Relaxed structures: V4MoPt5

Films of V4MoPt5 were cut with (110) or (101) faces. Each has the bulk's composition, and bare surfaces. Indices refer to the conventional cell of the ordered crystal (P4/mmm). On the tetragonal axes of the simpler crystal in which V and Mo aren't told apart, (110) is of the type {110} and (101) is of the type {501}. The in-plane lattice was held at the bulk's, and all atoms relaxed.

V4MoPt5 (P4/mmm), relaxed in PBEsol:
{"group": "P4/mmm", "cell": {"a": 2.675, "c": 19.555}, "sites": [["Mo", "1a", 0, 0, 0], ["Pt", "1d", 0.5, 0.5, 0.5], ["Pt", "2h", 0.5, 0.5, 0.1056], ["Pt", "2h", 0.5, 0.5, 0.3026], ["V", "2g", 0, 0, 0.2043], ["V", "2g", 0, 0, 0.4013]]}

The (110) surface of V4MoPt5 (P4/mmm), 7.6 Å film, relaxed in PBEsol:
40
Lattice="19.555 0 0 0 3.7837 0 0 0 18.6755" pbc="T T F"
Pt 2.105 0 6.548
Pt 5.908 0 6.549
Pt 13.647 0 6.549
Pt 17.45 0 6.548
Mo 0 1.892 6.542
Pt 9.777 0 6.553
V 3.974 1.892 6.617
V 7.859 1.892 6.612
V 11.696 1.892 6.612
V 15.581 1.892 6.617
Mo 0 0 8.206
V 3.984 0 8.346
V 7.842 0 8.33
V 11.713 0 8.33
V 15.571 0 8.346
Pt 2.059 1.892 8.393
Pt 5.912 1.892 8.391
Pt 9.777 1.892 8.397
Pt 13.643 1.892 8.391
Pt 17.496 1.892 8.393
Pt 2.059 0 10.283
Pt 5.912 0 10.284
Pt 9.777 0 10.279
Pt 13.643 0 10.284
Pt 17.496 0 10.283
V 3.984 1.892 10.329
V 7.842 1.892 10.346
V 11.713 1.892 10.346
V 15.571 1.892 10.329
Mo 0 1.892 10.47
Mo 0 0 12.134
V 3.974 0 12.059
V 7.859 0 12.063
V 11.696 0 12.063
V 15.581 0 12.059
Pt 2.105 1.892 12.128
Pt 5.908 1.892 12.127
Pt 9.777 1.892 12.123
Pt 13.647 1.892 12.127
Pt 17.45 1.892 12.128

The (101) surface of V4MoPt5 (P4/mmm), 10.6 Å film, spin-polarized, relaxed in PBEsol:
40
Lattice="19.7372 0 0 0 2.6755 0 0 0 23.08" pbc="T T F"
V 11.473 0 6.639
Pt 2.019 1.338 6.617
Pt 5.63 1.338 7.149
V 15.414 0 7.16
Pt 9.482 1.338 7.538
Mo 19.594 0 7.661
Pt 13.327 1.338 7.9
V 3.617 0 8.177
Pt 17.298 1.338 8.36
V 7.348 0 8.615
V 11.156 0 9.052
Pt 1.589 1.338 9.335
V 15.109 0 9.546
Pt 5.304 1.338 9.823
Mo 19.045 0 10.127
Pt 9.028 1.338 10.209
Pt 12.951 1.338 10.61
V 3.241 0 10.934
Pt 16.83 1.338 11.138
V 7.047 0 11.392
V 10.877 0 11.688
Pt 1.093 1.338 11.942
V 14.683 0 12.146
Pt 4.973 1.338 12.47
Pt 8.896 1.338 12.872
Mo 18.616 0 12.953
Pt 12.62 1.338 13.257
V 2.815 0 13.534
Pt 16.335 1.338 13.745
V 6.768 0 14.028
V 10.576 0 14.465
Pt 0.626 1.338 14.72
V 14.307 0 14.903
Pt 4.596 1.338 15.181
Mo 18.067 0 15.419
Pt 8.442 1.338 15.542
V 2.51 0 15.92
Pt 12.293 1.338 15.931
V 6.451 0 16.441
Pt 15.905 1.338 16.463
